Computed properties of SMoO6 (P21/m)

This crystal was derived from WMoO6 (P21/m; itself made from WO3 by substitution) by replacing W by S.

PBEsol: plane-wave DFT (VASP), gave the structure
SevenNet-l3i5: machine-learned potential, relaxed for itself

Computing times, on virtual CPUs of a shared server
Method | k-points | One run
PBEsol (VASP) | 7×5×3 | 2.6 min on 6 CPUs
SevenNet-l3i5 | n/a | 1.5 s on 1 CPU
One run is the wall time to compute the 16-atom cell from scratch, at fixed geometry with those k-points, plus any analysis of its bands, orbitals and charges, which differs between methods.

A machine-learned potential finds that this structure, once disturbed, distorts and gains at least 412 meV per atom. The formation energy's elemental references include the S8 molecule.

The crystal is monoclinic (P21/m). Its primitive cell in POSCAR format:
SMoO6
1.0
-4.311 0 0.054
0 -4.8757 0
-0.1282 0 9.7804
O Mo S
12 2 2
Direct
0.5685 0.25 0.6289
0.4899 0.75 0.8611
0.019 0.0248 0.7298
0 0 0
0 0.5 0
0.019 0.4752 0.7298
0.5101 0.25 0.1389
0.4315 0.75 0.3711
0.981 0.9752 0.2702
0 0 0.5
0 0.5 0.5
0.981 0.5248 0.2702
0.0961 0.75 0.8606
0.9039 0.25 0.1394
0.8993 0.25 0.6229
0.1007 0.75 0.3771

Mo has 5 O at 1.70 to 1.89 Å; S has 5 O at 1.43 to 1.76 Å.

Band gap (eV): PBEsol gives 0.09
Formation energy (eV/atom): PBEsol gives −1.232
Volume per atom (Å³): PBEsol gives 12.85, SevenNet-l3i5 gives 13.69

The PBEsol gap is so narrow that the bands may be crossed or inverted. mBJ in the program VASP has no result, as it failed a test of convergence. The hybrid HSE06@PBE in the program GPAW has no result, as it needs a gap in the underlying bands, and they have none.

At 0 K, SevenNet-l3i5 finds it unstable, with imaginary vibration at the zone centre (down to 650i cm⁻¹).